Relaxed structures: Na3VO3S

In Na3VO3S, one V atom in 4 was replaced by Si or Nb. All runs used one cell of 32 atoms, in which the atoms and the lattice relaxed.

Si substituting for V in Na3VO3S (R3c), 1 in 4, spin-polarized, relaxed in r2SCAN (VASP):
{"group": "R3", "cell": {"a": 8.526, "c": 23.919}, "sites": [["Na", "9b", 0.0004, 0.69, 0.4975], ["Na", "9b", 0.0201, 0.3514, 0.9161], ["Na", "9b", 0.0203, 0.342, 0.4164], ["Na", "9b", 0.0257, 0.6719, 0.6697], ["O", "9b", 0.1443, 0.6677, 0.5801], ["O", "9b", 0.1447, 0.477, 0.8304], ["O", "9b", 0.1467, 0.4746, 0.3292], ["O", "9b", 0.1535, 0.6732, 0.0786], ["S", "3a", 0, 0, 0.049], ["S", "3a", 0, 0, 0.303], ["S", "3a", 0, 0, 0.5478], ["S", "3a", 0, 0, 0.7985], ["Si", "3a", 0, 0, 0.3947], ["V", "3a", 0, 0, 0.1417], ["V", "3a", 0, 0, 0.6406], ["V", "3a", 0, 0, 0.8913]]}

Si substituting for V in Na3VO3S (R3c), 1 in 4, spin-polarized, relaxed in PBEsol (Quantum ESPRESSO):
{"group": "R3", "cell": {"a": 8.565, "c": 24.028}, "sites": [["Na", "9b", 0.0029, 0.3144, 0.7502], ["Na", "9b", 0.0047, 0.6922, 0.997], ["Na", "9b", 0.0088, 0.3539, 0.9168], ["Na", "9b", 0.0241, 0.667, 0.1693], ["O", "9b", 0.0016, 0.1887, 0.8363], ["O", "9b", 0.0023, 0.813, 0.0869], ["O", "9b", 0.004, 0.19, 0.3374], ["O", "9b", 0.0067, 0.8202, 0.5881], ["S", "3a", 0, 0, 0.2015], ["S", "3a", 0, 0, 0.4518], ["S", "3a", 0, 0, 0.697], ["S", "3a", 0, 0, 0.9506], ["Si", "3a", 0, 0, 0.6056], ["V", "3a", 0, 0, 0.109], ["V", "3a", 0, 0, 0.3594], ["V", "3a", 0, 0, 0.8582]]}

Nb substituting for V in Na3VO3S (R3c), 1 in 4, relaxed in r2SCAN (VASP):
{"group": "R3", "cell": {"a": 8.582, "c": 24.313}, "sites": [["Na", "9b", 0.0099, 0.2994, 0.751], ["Na", "9b", 0.0208, 0.6687, 0.1679], ["Na", "9b", 0.0248, 0.3564, 0.9159], ["Na", "9b", 0.0278, 0.6722, 0.6667], ["Nb", "3a", 0, 0, 0.3921], ["O", "9b", 0.0014, 0.8123, 0.9139], ["O", "9b", 0.0021, 0.1888, 0.6616], ["O", "9b", 0.0187, 0.8066, 0.4147], ["O", "9b", 0.1471, 0.4768, 0.829], ["S", "3a", 0, 0, 0.049], ["S", "3a", 0, 0, 0.2955], ["S", "3a", 0, 0, 0.548], ["S", "3a", 0, 0, 0.8015], ["V", "3a", 0, 0, 0.1405], ["V", "3a", 0, 0, 0.6395], ["V", "3a", 0, 0, 0.8926]]}

Nb substituting for V in Na3VO3S (R3c), 1 in 4, relaxed in PBEsol (Quantum ESPRESSO):
{"group": "R3", "cell": {"a": 8.609, "c": 24.461}, "sites": [["Na", "9b", 0.0006, 0.3098, 0.7507], ["Na", "9b", 0.0012, 0.6885, 0.499], ["Na", "9b", 0.0041, 0.6952, 0.9999], ["Na", "9b", 0.0457, 0.3679, 0.9156], ["Nb", "3a", 0, 0, 0.6082], ["O", "9b", 0.0027, 0.1883, 0.8377], ["O", "9b", 0.142, 0.6873, 0.2522], ["O", "9b", 0.1471, 0.6689, 0.7529], ["O", "9b", 0.1486, 0.4781, 0.0051], ["S", "3a", 0, 0, 0.1981], ["S", "3a", 0, 0, 0.4515], ["S", "3a", 0, 0, 0.7042], ["S", "3a", 0, 0, 0.9504], ["V", "3a", 0, 0, 0.1075], ["V", "3a", 0, 0, 0.3605], ["V", "3a", 0, 0, 0.8594]]}
